Relaxed structures: Ti6NbAl5

Shear strain was applied to Ti6NbAl5 between [100] and [010]. The strain is the decrease of the right angle between them, in hundredths of a radian. Indices refer to the conventional cell of the ordered crystal (P2/m). On the tetragonal axes of the simpler crystal in which Al and Nb aren't told apart, [010] is of the type <100> and [100] is of the type <101>. Only the atoms relaxed in the strained cells.

Ti6NbAl5 (P2/m), +1.5% shear strain between [100] and [010], relaxed in r2SCAN (VASP):
{"group": "P-1", "cell": {"a": 4.748, "b": 5.938, "c": 6.994, "alpha": 89.9, "beta": 83.33, "gamma": 89.14}, "sites": [["Al", "1e", 0.5, 0.5, 0], ["Al", "2i", 0.1515, 0.9999, 0.674], ["Al", "2i", 0.1556, 0.5001, 0.6619], ["Nb", "1d", 0.5, 0, 0], ["Ti", "2i", 0.0012, 0.2551, 0], ["Ti", "2i", 0.3485, 0.7494, 0.334], ["Ti", "2i", 0.3488, 0.25, 0.3334]]}

Ti6NbAl5 (P2/m), +1.5% shear strain between [100] and [010], relaxed in PBEsol (GPAW):
{"group": "P-1", "cell": {"a": 4.736, "b": 5.875, "c": 6.95, "alpha": 89.91, "beta": 83.84, "gamma": 89.14}, "sites": [["Al", "1e", 0.5, 0.5, 0], ["Al", "2i", 0.1517, 0.9999, 0.6728], ["Al", "2i", 0.155, 0.5002, 0.6619], ["Nb", "1d", 0.5, 0, 0], ["Ti", "2i", 0.0014, 0.2544, 0], ["Ti", "2i", 0.3495, 0.7499, 0.3332], ["Ti", "2i", 0.3496, 0.2495, 0.3327]]}

Ti6NbAl5 (P2/m), +3% shear strain between [100] and [010], relaxed in r2SCAN (VASP):
{"group": "P-1", "cell": {"a": 4.749, "b": 5.938, "c": 6.994, "alpha": 89.81, "beta": 83.33, "gamma": 88.28}, "sites": [["Al", "1e", 0.5, 0.5, 0], ["Al", "2i", 0.1515, 0.9998, 0.674], ["Al", "2i", 0.1555, 0.5003, 0.662], ["Nb", "1d", 0.5, 0, 0], ["Ti", "2i", 0.0024, 0.255, 0.0001], ["Ti", "2i", 0.3483, 0.7491, 0.3344], ["Ti", "2i", 0.3488, 0.2497, 0.3332]]}

Ti6NbAl5 (P2/m), +3% shear strain between [100] and [010], relaxed in PBEsol (GPAW):
{"group": "P-1", "cell": {"a": 4.736, "b": 5.875, "c": 6.95, "alpha": 89.82, "beta": 83.84, "gamma": 88.28}, "sites": [["Al", "1e", 0.5, 0.5, 0], ["Al", "2i", 0.1518, 0.9999, 0.6728], ["Al", "2i", 0.1551, 0.5004, 0.662], ["Nb", "1d", 0.5, 0, 0], ["Ti", "2i", 0.0027, 0.2544, 0], ["Ti", "2i", 0.3493, 0.7496, 0.3336], ["Ti", "2i", 0.3496, 0.2492, 0.3325]]}

Ti6NbAl5 (P2/m), +4.5% shear strain between [100] and [010], relaxed in r2SCAN (VASP):
{"group": "P-1", "cell": {"a": 4.749, "b": 5.939, "c": 6.994, "alpha": 89.71, "beta": 83.33, "gamma": 87.42}, "sites": [["Al", "1e", 0.5, 0.5, 0], ["Al", "2i", 0.1514, 0.9996, 0.674], ["Al", "2i", 0.1555, 0.5004, 0.662], ["Nb", "1d", 0.5, 0, 0], ["Ti", "2i", 0.0036, 0.255, 0.0001], ["Ti", "2i", 0.3481, 0.7487, 0.3349], ["Ti", "2i", 0.3488, 0.2494, 0.333]]}

Ti6NbAl5 (P2/m), +4.5% shear strain between [100] and [010], relaxed in PBEsol (GPAW):
{"group": "P-1", "cell": {"a": 4.737, "b": 5.876, "c": 6.95, "alpha": 89.72, "beta": 83.84, "gamma": 87.42}, "sites": [["Al", "1e", 0.5, 0.5, 0], ["Al", "2i", 0.1518, 0.9998, 0.6729], ["Al", "2i", 0.1551, 0.5006, 0.6621], ["Nb", "1d", 0.5, 0, 0], ["Ti", "2i", 0.0041, 0.2544, 0], ["Ti", "2i", 0.349, 0.7492, 0.334], ["Ti", "2i", 0.3494, 0.2489, 0.3324]]}
